Mn2GaAlSn2 (P4mm)

The starting structure is that of MnAlGe (P4/nmm), with half of the Al replaced by Ga and Ge replaced by Sn in one ordered arrangement.

Method
The geometry is from PBE (VASP, 500 eV cutoff) under symmetry constraints. Single-point runs followed with LAK (VASP).

Computing times, on virtual CPUs of a shared server
Method | k-points | One run
PBE (VASP) | 9×9×6 | 2.6 min on 2 CPUs
LAK (VASP) | 9×9×6 | 5.5 min on 2 CPUs
One run is the wall time to compute the 6-atom cell from scratch, at fixed geometry with those k-points, plus any analysis of its bands, orbitals and charges, which differs between methods.

The density of states is a broadened average over interpolated bands, and can be 20% or more from the value at the Fermi level itself. The formation energy's elemental references include antiferromagnetic fcc Mn. The spins were started parallel.

Structure
The crystal is tetragonal (P4mm). Its primitive cell in fractional coordinates:
a, b, c = 4.129, 4.129, 6.234 Å; α, β, γ = 90°, 90°, 90°
Al 0 0 0.7447
Mn 0.5 0 0.999
Mn 0 0.5 0.999
Ga 0.5 0.5 0.2569
Sn 0.5 0.5 0.6974
Sn 0 0 0.303

Properties
Formation energy (eV/atom): PBE gives −0.059
Spin moment per atom (μB): PBE gives 0.75, LAK gives 1.03
Volume per atom (Å³): PBE gives 17.72
Density of states within 0.4 eV of E_F (states/eV per atom): PBE gives 0.56, LAK gives 0.43

It has no band gap in PBE, and the states at the Fermi level are mainly Mn d. All-electron PBE in the program Elk has no result, as it failed a test of convergence.